Relaxed structures: W2Ru7Co

In W2Ru7Co, every Co atom was replaced by Ni, Ir or Pt. Each began in the structure of W2Ru7Co, and the atoms and the lattice relaxed within its symmetry.

W2Ru7Ni (P3m1), relaxed in r2SCAN (VASP):
{"group": "P3m1", "cell": {"a": 2.724, "c": 21.5}, "sites": [["Ni", "1b", "1/3", "2/3", 0.6522], ["Ru", "1b", "1/3", "2/3", 0.2532], ["Ru", "1b", "1/3", "2/3", 0.4509], ["Ru", "1b", "1/3", "2/3", 0.8442], ["Ru", "1c", "2/3", "1/3", 0.1536], ["Ru", "1c", "2/3", "1/3", 0.3507], ["Ru", "1c", "2/3", "1/3", 0.7477], ["Ru", "1c", "2/3", "1/3", 0.9438], ["W", "1b", "1/3", "2/3", 0.0488], ["W", "1c", "2/3", "1/3", 0.5548]]}

W2Ru7Ni (P3m1), relaxed in HSE06 (our DFT code):
{"group": "P3m1", "cell": {"a": 2.705, "c": 21.367}, "sites": [["Ni", "1b", "1/3", "2/3", 0.6517], ["Ru", "1b", "1/3", "2/3", 0.2533], ["Ru", "1b", "1/3", "2/3", 0.4502], ["Ru", "1b", "1/3", "2/3", 0.8447], ["Ru", "1c", "2/3", "1/3", 0.1539], ["Ru", "1c", "2/3", "1/3", 0.3502], ["Ru", "1c", "2/3", "1/3", 0.7486], ["Ru", "1c", "2/3", "1/3", 0.944], ["W", "1b", "1/3", "2/3", 0.0494], ["W", "1c", "2/3", "1/3", 0.5539]]}

W2Ru7Ir (P3m1), relaxed in r2SCAN (VASP):
{"group": "P3m1", "cell": {"a": 2.738, "c": 21.749}, "sites": [["Ir", "1b", "1/3", "2/3", 0.6512], ["Ru", "1b", "1/3", "2/3", 0.2516], ["Ru", "1b", "1/3", "2/3", 0.4463], ["Ru", "1b", "1/3", "2/3", 0.8491], ["Ru", "1c", "2/3", "1/3", 0.1535], ["Ru", "1c", "2/3", "1/3", 0.348], ["Ru", "1c", "2/3", "1/3", 0.7537], ["Ru", "1c", "2/3", "1/3", 0.9471], ["W", "1b", "1/3", "2/3", 0.0505], ["W", "1c", "2/3", "1/3", 0.549]]}

W2Ru7Ir (P3m1), relaxed in HSE06 (our DFT code):
{"group": "P3m1", "cell": {"a": 2.718, "c": 21.603}, "sites": [["Ir", "1b", "1/3", "2/3", 0.651], ["Ru", "1b", "1/3", "2/3", 0.252], ["Ru", "1b", "1/3", "2/3", 0.4462], ["Ru", "1b", "1/3", "2/3", 0.8494], ["Ru", "1c", "2/3", "1/3", 0.1537], ["Ru", "1c", "2/3", "1/3", 0.3478], ["Ru", "1c", "2/3", "1/3", 0.7538], ["Ru", "1c", "2/3", "1/3", 0.9465], ["W", "1b", "1/3", "2/3", 0.0509], ["W", "1c", "2/3", "1/3", 0.5486]]}

W2Ru7Pt (P3m1), relaxed in r2SCAN (VASP):
{"group": "P3m1", "cell": {"a": 2.743, "c": 21.837}, "sites": [["Pt", "1b", "1/3", "2/3", 0.6504], ["Ru", "1b", "1/3", "2/3", 0.2514], ["Ru", "1b", "1/3", "2/3", 0.4456], ["Ru", "1b", "1/3", "2/3", 0.8504], ["Ru", "1c", "2/3", "1/3", 0.1536], ["Ru", "1c", "2/3", "1/3", 0.3469], ["Ru", "1c", "2/3", "1/3", 0.7562], ["Ru", "1c", "2/3", "1/3", 0.9479], ["W", "1b", "1/3", "2/3", 0.051], ["W", "1c", "2/3", "1/3", 0.5465]]}

W2Ru7Pt (P3m1), relaxed in HSE06 (our DFT code):
{"group": "P3m1", "cell": {"a": 2.724, "c": 21.676}, "sites": [["Pt", "1b", "1/3", "2/3", 0.65], ["Ru", "1b", "1/3", "2/3", 0.2515], ["Ru", "1b", "1/3", "2/3", 0.4456], ["Ru", "1b", "1/3", "2/3", 0.8504], ["Ru", "1c", "2/3", "1/3", 0.1538], ["Ru", "1c", "2/3", "1/3", 0.3466], ["Ru", "1c", "2/3", "1/3", 0.7568], ["Ru", "1c", "2/3", "1/3", 0.9478], ["W", "1b", "1/3", "2/3", 0.0512], ["W", "1c", "2/3", "1/3", 0.5462]]}
